NaLiAu2Pb2Te4 (P2)

This crystal was modelled from NaAuPbTe2 (P2/c) by replacing 50% of the Na by Li in an ordered pattern.

How was it computed?
The geometry is from r2SCAN (our DFT code, 500 eV cutoff) under symmetry constraints. Single-point runs followed with the hybrid HSE06 (VASP). Values from PBEsol (our DFT code) and the machine-learned potential PET-MAD-S 1.6 follow a separate relaxation.

Computing times, on virtual CPUs of a shared AMD EPYC server
Method | k-points | One run
r2SCAN (our DFT code) | 3×5×3 | 92 s on 1 CPU
PBEsol (our DFT code) | 3×5×3 | 47 s on 1 CPU
SCAN (GPAW) | 3×5×3 | not given
HSE06 (VASP) | 2×3×2 | not given
DD-PBE0 (VASP) | 2×3×2 | not given
PET-MAD-S 1.6 | n/a | under 1 s on 1 CPU
One run is the wall time to compute the 10-atom cell from scratch, at fixed geometry with those k-points, plus any analysis of its bands, orbitals and charges, which differs between methods. One run of DD-PBE0 (VASP) leaves out the run for its permittivity.

Spin-orbit coupling is left out of the properties listed below, though the crystal holds Pb and Te.

What does the calculation predict?
Band gap (eV): r2SCAN gives 1.04, HSE06 gives 1.31, PBEsol gives 0.52
Formation energy (eV/atom): r2SCAN gives −0.544, PBEsol gives −0.400, PET-MAD-S 1.6 gives −0.554
Volume per atom (Å³): r2SCAN gives 31.05, PBEsol gives 29.34, PET-MAD-S 1.6 gives 30.97
Bulk modulus (GPa): PBEsol gives 27, PET-MAD-S 1.6 gives 26
Harmonic-mean electron mass (m_e): r2SCAN gives 0.244
Harmonic-mean hole mass (m_e): r2SCAN gives 0.51, PBEsol gives 0.50

In r2SCAN the gap is indirect; the valence edge is mainly Te p.

What is known of its stability?
At 0 K, r2SCAN finds a vibration that is very soft or unstable, though PBEsol finds no imaginary vibration at the zone centre.

Where are the atoms?
The crystal is monoclinic (P2). Its primitive cell in POSCAR format:
NaLiAu2Pb2Te4
1.0
7.879 0 0.0155
0 4.9295 0
-1.5151 0 7.9908
Li Na Te Au Pb
1 1 4 2 2
Direct
0 0.4939 0.75
0 0.5275 0.25
0.2722 0.2915 0.5509
0.7204 0.7044 0.4617
0.7278 0.2915 0.9491
0.2796 0.7044 0.0383
0.9958 0.0012 0.5396
0.0042 0.0012 0.9604
0.5 0.8366 0.75
0.5 0.148 0.25